SrIrGe2 (Cmcm)

The starting structure is a calculated one from the Alexandria database (agm002214301).

Our DFT code relaxed the cell in r2SCAN, with our DFT code's soft PAW datasets, plane waves to 500 eV, Gaussian smearing of 0.1 eV. A copy was also relaxed with PBEsol (our DFT code) and the machine-learned potential PET-MAD-S 1.6.

Computing times, on virtual CPUs of a shared AMD EPYC server
Method | k-points | One run
r2SCAN (our DFT code) | 8×8×8 | 2 min on 1 CPU
r2SCAN (VASP) | 8×8×8 | not given
PBEsol (our DFT code) | 8×8×8 | 70 s on 1 CPU
r2SCAN+SOC (our DFT code) | 8×8×8 | 94 s on 4 CPUs
HSE06 (our DFT code) | 8×8×8 | 60 s on 12 CPUs
HSE12s (our DFT code) | 8×8×8 | 59 s on 12 CPUs
PET-MAD-S 1.6 | n/a | under 1 s on 1 CPU
One run is the wall time to compute the 8-atom cell from scratch, at fixed geometry with those k-points, plus any analysis of its bands, orbitals and charges, which differs between methods.

The density of states is a broadened average over interpolated bands, and can be 20% or more from the value at the Fermi level itself.

Formation energy (eV/atom): r2SCAN gives −0.657, PBEsol gives −0.616, PET-MAD-S 1.6 gives −0.666
Volume per atom (Å³): r2SCAN gives 21.27, PBEsol gives 20.87, PET-MAD-S 1.6 gives 21.14
Bulk modulus (GPa): PBEsol gives 93, PET-MAD-S 1.6 gives 90
Density of states at E_F (states/eV per atom): r2SCAN gives 0.43, PBEsol gives 0.45
Shear modulus (GPa): PBEsol gives 33, PET-MAD-S 1.6 gives 34
Debye temperature from elasticity (K): PBEsol gives 239, PET-MAD-S 1.6 gives 245
Highest phonon at Γ (cm⁻¹): PBEsol gives 247, PET-MAD-S 1.6 gives 233

It has no band gap in r2SCAN, and the states at the Fermi level are mainly Ge p and Ir d. It has none in HSE06 or HSE12s either.

At 0 K, PBEsol finds no imaginary vibration at the zone centre.

{"space_group": "Cmcm (No. 63)", "abc_angstrom": [4.548, 17.425, 4.294], "angles": [90, 90, 90], "sites": [["Ge", "4c", 0, 0.5421, 0.25], ["Ge", "4c", 0, 0.2471, 0.25], ["Sr", "4c", 0, 0.1057, 0.75], ["Ir", "4c", 0, 0.6814, 0.25]]}